Relaxed structures: TlScS2

In strained TlScS2, one Sc atom in 8 was replaced by Cd, Sn or Hg. All runs used one cell of 32 atoms, in which the atoms and the lattice normal to the strained plane relaxed.

Cd substituting for Sc in TlScS2 (P63/mmc), under +1% of biaxial strain in the (0001) plane, 1 in 8, relaxed in PBEsol:
{"group": "P-3m1", "cell": {"a": 7.531, "c": 14.544}, "sites": [["Cd", "1b", 0, 0, 0.5], ["S", "2d", "1/3", "2/3", 0.0961], ["S", "2d", "1/3", "2/3", 0.403], ["S", "6i", 0.1669, 0.3337, 0.9045], ["S", "6i", 0.1723, 0.3447, 0.599], ["Sc", "1a", 0, 0, 0], ["Sc", "3e", 0, 0.5, 0], ["Sc", "3f", 0, 0.5, 0.5], ["Tl", "2d", "1/3", "2/3", 0.7429], ["Tl", "6i", 0.1659, 0.3317, 0.2522]]}

Sn substituting for Sc in TlScS2 (P63/mmc), under +1% of biaxial strain in the (0001) plane, 1 in 8, spin-polarized, relaxed in PBEsol:
{"group": "P-3m1", "cell": {"a": 7.531, "c": 14.696}, "sites": [["S", "2d", "1/3", "2/3", 0.0954], ["S", "2d", "1/3", "2/3", 0.4038], ["S", "6i", 0.1666, 0.3332, 0.9047], ["S", "6i", 0.1709, 0.3418, 0.5971], ["Sc", "1a", 0, 0, 0], ["Sc", "3e", 0, 0.5, 0], ["Sc", "3f", 0, 0.5, 0.5], ["Sn", "1b", 0, 0, 0.5], ["Tl", "2d", "1/3", "2/3", 0.7535], ["Tl", "6i", 0.167, 0.3341, 0.2499]]}

Hg substituting for Sc in TlScS2 (P63/mmc), under +1% of biaxial strain in the (0001) plane, 1 in 8, relaxed in PBEsol:
{"group": "P-3m1", "cell": {"a": 7.531, "c": 14.558}, "sites": [["Hg", "1b", 0, 0, 0.5], ["S", "2d", "1/3", "2/3", 0.096], ["S", "2d", "1/3", "2/3", 0.4032], ["S", "6i", 0.167, 0.334, 0.9045], ["S", "6i", 0.1737, 0.3474, 0.6002], ["Sc", "1a", 0, 0, 0], ["Sc", "3e", 0, 0.5, 0], ["Sc", "3f", 0, 0.5, 0.5], ["Tl", "2d", "1/3", "2/3", 0.7426], ["Tl", "6i", 0.1661, 0.3321, 0.2515]]}
